Relaxed structures: Ti7NbC4

In Ti7NbC4, every Ti atom was replaced by Zr or Hf. Each began in the structure of Ti7NbC4, and the atoms and the lattice relaxed within its symmetry.

Zr7NbC4 (R3m), held on the lattice of Ti7NbC4, relaxed in PBE (GPAW):
{"group": "R3m", "cell": {"a": 6.128, "c": 14.952}, "sites": [["C", "3a", 0, 0, 0.1252], ["C", "9b", 0.1693, 0.3385, 0.9597], ["Nb", "3a", 0, 0, 0.3701], ["Zr", "3a", 0, 0, 0.8769], ["Zr", "9b", 0.0046, 0.5023, 0.3765], ["Zr", "9b", 0.1696, 0.3393, 0.2064]]}
